Relaxed structures: Sn2Mo2S5Se3

In Sn2Mo2S5Se3, one S atom in 15 (next to 3 Sn) was replaced by P or Br. All runs used one cell of 36 atoms, in which the atoms and the lattice relaxed.

Sn2Mo2S5Se3 (Cm), relaxed in r2SCAN+D3(BJ):
{"group": "Cm", "cell": {"a": 12.979, "b": 3.429, "c": 12.282, "beta": 104.52}, "sites": [["Mo", "2a", 0.0404, 0.5, 0.2331], ["Mo", "2a", 0.4936, 0.5, 0.0156], ["S", "2a", 0.1377, 0.5, 0.5804], ["S", "2a", 0.1612, 0, 0.3218], ["S", "2a", 0.3298, 0.5, 0.8511], ["S", "2a", 0.368, 0, 0.5621], ["S", "2a", 0.3898, 0, 0.0785], ["Se", "2a", 0.0842, 0, 0.8437], ["Se", "2a", 0.1409, 0.5, 0.0861], ["Se", "2a", 0.416, 0.5, 0.3036], ["Sn", "2a", 0.0045, 0, 0.5192], ["Sn", "2a", 0.43, 0, 0.7708]]}

Sn2Mo2S5Se3 (Cm), relaxed in r2SCAN+rVV10:
{"group": "Cm", "cell": {"a": 13.018, "b": 3.431, "c": 12.284, "beta": 104.44}, "sites": [["Mo", "2a", 0.0403, 0.5, 0.233], ["Mo", "2a", 0.4936, 0.5, 0.0156], ["S", "2a", 0.1376, 0.5, 0.5807], ["S", "2a", 0.1609, 0, 0.3218], ["S", "2a", 0.33, 0.5, 0.8512], ["S", "2a", 0.3681, 0, 0.5621], ["S", "2a", 0.39, 0, 0.0787], ["Se", "2a", 0.0839, 0, 0.8433], ["Se", "2a", 0.1405, 0.5, 0.0858], ["Se", "2a", 0.4162, 0.5, 0.3037], ["Sn", "2a", 0.0047, 0, 0.5194], ["Sn", "2a", 0.4302, 0, 0.7708]]}

P substituting for S (next to 3 Sn) in Sn2Mo2S5Se3 (Cm), 1 in 15, spin-polarized, relaxed in r2SCAN+D3(BJ):
36
Lattice="-6.4368 5.1682 0.4884 6.4368 5.1682 -0.4884 2.3278 0 -12.0991" pbc="T T T"
Mo 8.667 5.176 -12.395
Mo 2.234 3.445 -11.905
Mo 2.23 6.883 -11.906
Se 3.97 1.726 -11.181
Se 3.97 5.165 -11.181
Se 3.967 8.614 -11.193
S 0.77 1.726 -11.041
S 0.77 5.165 -11.041
S 0.766 8.614 -11.046
Mo 2.353 1.721 -9.292
Mo 2.353 5.17 -9.292
Mo 2.353 8.614 -9.295
Se 7.026 5.178 -8.837
S 3.707 6.891 -8.375
Se 0.562 3.445 -8.346
S 3.693 3.445 -8.347
Se 0.59 6.882 -8.348
S -2.729 5.169 -7.886
Sn 1.096 3.445 -5.782
Sn 1.12 6.955 -5.757
Sn 1.12 10.273 -5.757
P -0.784 8.614 -5.292
S 2.843 8.614 -5.298
S 2.683 1.709 -5.198
S -0.765 1.762 -5.164
S -0.765 5.129 -5.164
S 2.683 5.182 -5.198
Sn -0.408 8.614 -2.811
Sn -0.405 1.722 -2.73
Sn -0.405 5.169 -2.73
S 4.59 5.162 -2.112
Se 1.432 3.445 -1.97
Se 1.43 6.892 -1.953
S -1.854 3.445 -1.621
S -1.847 6.897 -1.623
Se -5.007 5.167 -1.465

P substituting for S (next to 3 Sn) in Sn2Mo2S5Se3 (Cm), 1 in 15, spin-polarized, relaxed in rVV10:
36
Lattice="-6.346 5.2745 0.5455 6.346 5.2745 -0.5455 2.3784 0 -12.4139" pbc="T T T"
Mo 8.64 5.277 -12.745
Mo 2.304 3.516 -12.199
Mo 2.294 7.03 -12.199
Se 4.07 1.757 -11.469
Se 4.07 5.276 -11.469
Se 4.064 8.791 -11.474
S 0.816 1.762 -11.328
S 0.816 5.271 -11.328
S 0.811 8.791 -11.332
Mo 2.421 1.755 -9.556
Mo 2.421 5.278 -9.556
Mo 2.414 8.791 -9.558
Se 6.963 5.285 -9.152
Se 0.596 3.516 -8.608
S 3.762 3.516 -8.58
Se 0.618 7.022 -8.606
S 3.766 7.033 -8.602
S -2.58 5.274 -8.056
Sn 1.093 3.516 -5.98
Sn 1.093 7.086 -5.952
Sn 1.093 10.496 -5.952
P -0.847 8.791 -5.45
S 2.814 8.791 -5.369
S 2.702 1.748 -5.343
S -0.808 1.804 -5.322
S -0.808 5.229 -5.322
S 2.702 5.285 -5.343
Sn -0.419 8.791 -2.89
Sn -0.395 1.756 -2.815
Sn -0.395 5.277 -2.815
S 4.501 5.273 -2.156
Se 1.471 3.516 -1.95
Se 1.459 7.044 -1.949
S -1.836 3.516 -1.602
S -1.845 7.034 -1.61
Se -4.887 5.263 -1.404

P substituting for S (next to 3 Sn) in Sn2Mo2S5Se3 (Cm), 1 in 15, spin-polarized, relaxed in r2SCAN+rVV10:
36
Lattice="-6.4568 5.1726 0.4809 6.4568 5.1726 -0.4809 2.3203 0 -12.1062" pbc="T T T"
Mo 8.678 5.181 -12.395
Mo 2.226 3.448 -11.912
Mo 2.221 6.889 -11.914
Se 3.964 1.728 -11.192
Se 3.964 5.169 -11.192
Se 3.961 8.621 -11.204
S 0.757 8.621 -11.05
S 0.761 1.727 -11.045
S 0.761 5.17 -11.045
Mo 2.349 1.723 -9.298
Mo 2.349 5.174 -9.298
Mo 2.35 8.621 -9.302
Se 7.044 5.182 -8.831
Se 0.558 3.448 -8.351
S 3.69 3.448 -8.352
Se 0.587 6.888 -8.351
S 3.707 6.897 -8.38
S -2.75 5.173 -7.899
Sn 1.092 3.448 -5.784
Sn 1.123 6.961 -5.757
Sn 1.123 10.281 -5.757
P -0.785 8.621 -5.294
S 2.849 8.621 -5.299
S 2.683 1.713 -5.196
S -0.772 1.762 -5.171
S -0.772 5.135 -5.171
S 2.683 5.184 -5.196
Sn -0.414 8.621 -2.81
Sn -0.413 1.724 -2.734
Sn -0.413 5.173 -2.734
S 4.602 5.168 -2.102
Se 1.427 3.448 -1.974
Se 1.427 6.897 -1.959
S -1.861 3.448 -1.619
S -1.855 6.902 -1.621
Se -5.03 5.173 -1.478
